Relaxed structures: YCuO2

In YCuO2, one Cu atom in 7 was replaced by Mn, Au or Hg. All runs used one cell of 28 atoms, in which the atoms and the lattice relaxed.

YCuO2 (R-3m), relaxed in vdW-DF3-opt1 (Quantum ESPRESSO):
{"group": "R-3m", "cell": {"a": 3.515, "c": 16.981}, "sites": [["Cu", "3b", 0, 0, 0.5], ["O", "6c", 0, 0, 0.3934], ["Y", "3a", 0, 0, 0]]}

Mn substituting for Cu in YCuO2 (R-3m), 1 in 7, spin-polarized, relaxed in HSE06 (our DFT code):
{"group": "R-3", "cell": {"a": 9.337, "c": 17.139}, "sites": [["Cu", "18f", 0.0531, 0.2458, 0.6665], ["Mn", "3a", 0, 0, 0], ["O", "6c", 0, 0, 0.1085], ["O", "18f", 0.0478, 0.2394, 0.773], ["O", "18f", 0.0495, 0.2385, 0.56], ["Y", "3b", 0, 0, 0.5], ["Y", "18f", 0.0475, 0.2394, 0.169]]}

Mn substituting for Cu in YCuO2 (R-3m), 1 in 7, spin-polarized, relaxed in PBEsol (our DFT code):
{"group": "R-3", "cell": {"a": 9.297, "c": 16.932}, "sites": [["Cu", "18f", 0.0589, 0.255, 0.6664], ["Mn", "3a", 0, 0, 0], ["O", "6c", 0, 0, 0.1087], ["O", "18f", 0.0483, 0.2408, 0.7728], ["O", "18f", 0.0504, 0.2391, 0.5599], ["Y", "3b", 0, 0, 0.5], ["Y", "18f", 0.0476, 0.2392, 0.1696]]}

Mn substituting for Cu in YCuO2 (R-3m), 1 in 7, spin-polarized, relaxed in r2SCAN (our DFT code):
{"group": "R-3", "cell": {"a": 9.35, "c": 17.064}, "sites": [["Cu", "18f", 0.0556, 0.2497, 0.6664], ["Mn", "3a", 0, 0, 0], ["O", "6c", 0, 0, 0.1089], ["O", "18f", 0.0482, 0.2406, 0.7726], ["O", "18f", 0.0503, 0.239, 0.5601], ["Y", "3b", 0, 0, 0.5], ["Y", "18f", 0.0476, 0.2392, 0.1697]]}

Mn substituting for Cu in YCuO2 (R-3m), 1 in 7, spin-polarized, relaxed in r2SCAN+rVV10 (our DFT code):
{"group": "R-3", "cell": {"a": 9.314, "c": 17.042}, "sites": [["Cu", "18f", 0.0561, 0.2503, 0.6664], ["Mn", "3a", 0, 0, 0], ["O", "6c", 0, 0, 0.1089], ["O", "18f", 0.0482, 0.2408, 0.7726], ["O", "18f", 0.0506, 0.239, 0.5601], ["Y", "3b", 0, 0, 0.5], ["Y", "18f", 0.0476, 0.2392, 0.1699]]}

Au substituting for Cu in YCuO2 (R-3m), 1 in 7, relaxed in HSE06 (our DFT code):
{"group": "R-3", "cell": {"a": 9.338, "c": 17.217}, "sites": [["Au", "3a", 0, 0, 0], ["Cu", "18f", 0.052, 0.2435, 0.6661], ["O", "6c", 0, 0, 0.1154], ["O", "18f", 0.0486, 0.2428, 0.772], ["O", "18f", 0.0518, 0.2392, 0.5601], ["Y", "3b", 0, 0, 0.5], ["Y", "18f", 0.0475, 0.2398, 0.1707]]}

Au substituting for Cu in YCuO2 (R-3m), 1 in 7, relaxed in PBEsol (our DFT code):
{"group": "R-3", "cell": {"a": 9.297, "c": 17.032}, "sites": [["Au", "3b", 0, 0, 0.5], ["Cu", "18f", 0.0549, 0.8069, 0.1659], ["O", "6c", 0, 0, 0.3834], ["O", "18f", 0.0492, 0.8041, 0.2718], ["O", "18f", 0.0539, 0.8139, 0.06], ["Y", "3a", 0, 0, 0], ["Y", "18f", 0.0476, 0.8079, 0.6724]]}

Au substituting for Cu in YCuO2 (R-3m), 1 in 7, relaxed in r2SCAN (our DFT code):
{"group": "R-3", "cell": {"a": 9.348, "c": 17.152}, "sites": [["Au", "3a", 0, 0, 0], ["Cu", "18f", 0.0537, 0.246, 0.666], ["O", "6c", 0, 0, 0.1164], ["O", "18f", 0.0491, 0.2448, 0.7716], ["O", "18f", 0.0535, 0.2399, 0.5602], ["Y", "3b", 0, 0, 0.5], ["Y", "18f", 0.0476, 0.2397, 0.1721]]}

Au substituting for Cu in YCuO2 (R-3m), 1 in 7, relaxed in vdW-DF3-opt1 (Quantum ESPRESSO):
{"group": "R-3", "cell": {"a": 9.297, "c": 17.133}, "sites": [["Au", "3a", 0, 0, 0], ["Cu", "18f", 0.0546, 0.2473, 0.6659], ["O", "6c", 0, 0, 0.117], ["O", "18f", 0.0492, 0.2456, 0.7717], ["O", "18f", 0.0544, 0.2402, 0.56], ["Y", "3b", 0, 0, 0.5], ["Y", "18f", 0.0476, 0.2397, 0.1728]]}

Au substituting for Cu in YCuO2 (R-3m), 1 in 7, relaxed in r2SCAN+rVV10 (our DFT code):
{"group": "R-3", "cell": {"a": 9.309, "c": 17.129}, "sites": [["Au", "3a", 0, 0, 0], ["Cu", "18f", 0.0541, 0.2464, 0.6659], ["O", "6c", 0, 0, 0.1164], ["O", "18f", 0.0492, 0.2452, 0.7715], ["O", "18f", 0.054, 0.2401, 0.5603], ["Y", "3b", 0, 0, 0.5], ["Y", "18f", 0.0476, 0.2397, 0.1724]]}

Hg substituting for Cu in YCuO2 (R-3m), 1 in 7, spin-polarized, relaxed in HSE06 (our DFT code):
{"group": "R-3", "cell": {"a": 9.308, "c": 17.466}, "sites": [["Cu", "18f", 0.0592, 0.8061, 0.1651], ["Hg", "3b", 0, 0, 0.5], ["O", "6c", 0, 0, 0.3721], ["O", "18f", 0.0519, 0.7988, 0.2696], ["O", "18f", 0.0577, 0.8165, 0.0604], ["Y", "3a", 0, 0, 0], ["Y", "18f", 0.0476, 0.8077, 0.6763]]}

Hg substituting for Cu in YCuO2 (R-3m), 1 in 7, spin-polarized, relaxed in PBEsol (our DFT code):
{"group": "R-3", "cell": {"a": 9.242, "c": 17.292}, "sites": [["Cu", "18f", 0.0663, 0.8028, 0.1647], ["Hg", "3b", 0, 0, 0.5], ["O", "6c", 0, 0, 0.3698], ["O", "18f", 0.0533, 0.795, 0.269], ["O", "18f", 0.0622, 0.8192, 0.0604], ["Y", "3a", 0, 0, 0], ["Y", "18f", 0.0479, 0.8083, 0.6796]]}

Hg substituting for Cu in YCuO2 (R-3m), 1 in 7, spin-polarized, relaxed in r2SCAN (our DFT code):
{"group": "R-3", "cell": {"a": 9.303, "c": 17.406}, "sites": [["Cu", "18f", 0.0636, 0.8042, 0.1648], ["Hg", "3b", 0, 0, 0.5], ["O", "6c", 0, 0, 0.3699], ["O", "18f", 0.0531, 0.7959, 0.2689], ["O", "18f", 0.061, 0.8185, 0.0606], ["Y", "3a", 0, 0, 0], ["Y", "18f", 0.0478, 0.8081, 0.6788]]}

Hg substituting for Cu in YCuO2 (R-3m), 1 in 7, spin-polarized, relaxed in r2SCAN+rVV10 (our DFT code):
{"group": "R-3", "cell": {"a": 9.261, "c": 17.377}, "sites": [["Cu", "18f", 0.0647, 0.2607, 0.6648], ["Hg", "3a", 0, 0, 0], ["O", "6c", 0, 0, 0.13], ["O", "18f", 0.0532, 0.258, 0.7688], ["O", "18f", 0.062, 0.2428, 0.5606], ["Y", "3b", 0, 0, 0.5], ["Y", "18f", 0.0479, 0.2398, 0.1795]]}
